Relaxed structures: SiO2

In SiO2 at 6 GPa, every Si atom was replaced by Ge or Sn. Each began in the structure of SiO2, and the atoms and the lattice relaxed at 6 GPa within its symmetry.

GeO2 (Ibam), at 6 GPa, relaxed in HSE06+D3 (VASP) (doubtful: two programs disagree under rVV10):
{"group": "Ibam", "cell": {"a": 5.111, "b": 5.527, "c": 5.048}, "sites": [["Ge", "4a", 0, 0, 0.25], ["O", "8j", 0.1794, 0.1523, 0.5]]}

GeO2 (Ibam), at 6 GPa, relaxed in rVV10 (VASP) (doubtful: two programs disagree under rVV10):
{"group": "Ibam", "cell": {"a": 4.828, "b": 5.819, "c": 5.157}, "sites": [["Ge", "4a", 0, 0, 0.25], ["O", "8j", 0.2073, 0.1387, 0.5]]}

GeO2 (Ibam), at 6 GPa, relaxed in r2SCAN+D3(BJ) (our DFT code) (doubtful: two programs disagree under rVV10):
{"group": "Ibam", "cell": {"a": 4.945, "b": 5.622, "c": 5.048}, "sites": [["Ge", "4a", 0, 0, 0.25], ["O", "8j", 0.1922, 0.1454, 0.5]]}

GeO2 (Ibam), at 6 GPa, relaxed in PBEsol+D3(BJ) (our DFT code):
{"group": "Ibam", "cell": {"a": 4.885, "b": 5.579, "c": 5.054}, "sites": [["Ge", "4a", 0, 0, 0.25], ["O", "8j", 0.1981, 0.1461, 0.5]]}

GeO2 (Ibam), at 6 GPa, relaxed in LDA (SIESTA) (doubtful: it relaxed to a cell whose proportions differ from the given one's by over 8%):
{"group": "Ibam", "cell": {"a": 4.743, "b": 5.534, "c": 5.093}, "sites": [["Ge", "4a", 0, 0, 0.25], ["O", "8j", 0.2098, 0.1438, 0.5]]}

SnO2 (Ibam), at 6 GPa, relaxed in HSE06+D3 (VASP):
{"group": "Ibam", "cell": {"a": 5.078, "b": 5.476, "c": 5.637}, "sites": [["O", "8j", 0.2087, 0.1633, 0.5], ["Sn", "4a", 0, 0, 0.25]]}

SnO2 (Ibam), at 6 GPa, relaxed in rVV10 (VASP):
{"group": "Ibam", "cell": {"a": 4.965, "b": 5.638, "c": 5.754}, "sites": [["O", "8j", 0.2313, 0.1522, 0.5], ["Sn", "4a", 0, 0, 0.25]]}

SnO2 (Ibam), at 6 GPa, relaxed in r2SCAN+D3(BJ) (our DFT code):
{"group": "Ibam", "cell": {"a": 4.951, "b": 5.498, "c": 5.637}, "sites": [["O", "8j", 0.2234, 0.156, 0.5], ["Sn", "4a", 0, 0, 0.25]]}

SnO2 (Ibam), at 6 GPa, relaxed in PBEsol+D3(BJ) (our DFT code):
{"group": "Ibam", "cell": {"a": 4.879, "b": 5.46, "c": 5.622}, "sites": [["O", "8j", 0.2321, 0.1557, 0.5], ["Sn", "4a", 0, 0, 0.25]]}

SnO2 (Ibam), at 6 GPa, relaxed in r2SCAN+rVV10 (VASP):
{"group": "Ibam", "cell": {"a": 4.908, "b": 5.458, "c": 5.625}, "sites": [["O", "8j", 0.2284, 0.1567, 0.5], ["Sn", "4a", 0, 0, 0.25]]}

SnO2 (Ibam), at 6 GPa, relaxed in LDA (SIESTA):
{"group": "Ibam", "cell": {"a": 4.834, "b": 5.416, "c": 5.665}, "sites": [["O", "8j", 0.2399, 0.1563, 0.5], ["Sn", "4a", 0, 0, 0.25]]}
